Monoclinic Sc6Bi3Te2S from first principles

Sc6Bi3Te2S was modelled from Sc2BiTe (R-3m) by replacing 33.3% of the Te by S in an ordered pattern.

How was it computed?
Structure relaxed by r2SCAN in our DFT code. Relaxed separately: the hybrid HSE06 (our DFT code) and PBEsol (our DFT code).

Computing times, on virtual CPUs of a shared AMD EPYC server
Method | k-points | One run
r2SCAN (our DFT code) | 6×6×5 | 3.2 min on 1 CPU
PBEsol (our DFT code) | 6×6×5 | 1.8 min on 1 CPU
r2SCAN+SOC (our DFT code) | 6×6×5 | 1.8 min on 8 CPUs
TM (VASP) | 6×6×5 | not given
HISS+SOC (our DFT code) | 6×6×5 | 12 min on 16 CPUs
HSE06 (our DFT code) | 6×6×5 | 82 s on 12 CPUs
One run is the wall time to compute the 12-atom cell from scratch, at fixed geometry with those k-points, plus any analysis of its bands, orbitals and charges, which differs between methods.

The formation energy's elemental references include the S8 molecule. HSE06 tends to make a metal's bands too wide and its moments too large, so a GGA is often nearer to measurement. The density of states is a broadened average over interpolated bands, and can be 20% or more from the value at the Fermi level itself.

Where are the atoms?
{"space_group": "C2/m (No. 12)", "abc_angstrom": [7.173, 12.372, 7.139], "angles": [90, 109.54, 90], "sites": [["Sc", "8j", 0.2728, 0.3485, 0.2688], ["Sc", "4i", 0.2212, 0, 0.2524], ["S", "2c", 0, 0, 0.5], ["Te", "4h", 0, 0.3362, 0.5], ["Bi", "4g", 0, 0.1782, 0], ["Bi", "2b", 0, 0.5, 0]]}

What does the calculation predict?
Formation energy (eV/atom): r2SCAN gives −1.180, HSE06 gives −1.150, PBEsol gives −1.068
Volume per atom (Å³): r2SCAN gives 24.87, HSE06 gives 24.57, PBEsol gives 23.90
Bulk modulus (GPa): r2SCAN gives 68, PBEsol gives 71
Density of states within 0.4 eV of E_F (states/eV per atom): r2SCAN gives 0.53, HSE06 gives 0.44, PBEsol gives 0.54
Shear modulus (GPa): r2SCAN gives 40, PBEsol gives 37

It has no band gap in r2SCAN, and the states at the Fermi level are mainly Sc d. It has none in HISS+SOC or HSE06 either.

What is known of its stability?
At 0 K, PBEsol finds no imaginary vibration at the zone centre. Its r2SCAN energy of mixing from Sc2BiTe and Sc2BiS in the R-3m structure is +17 meV/atom.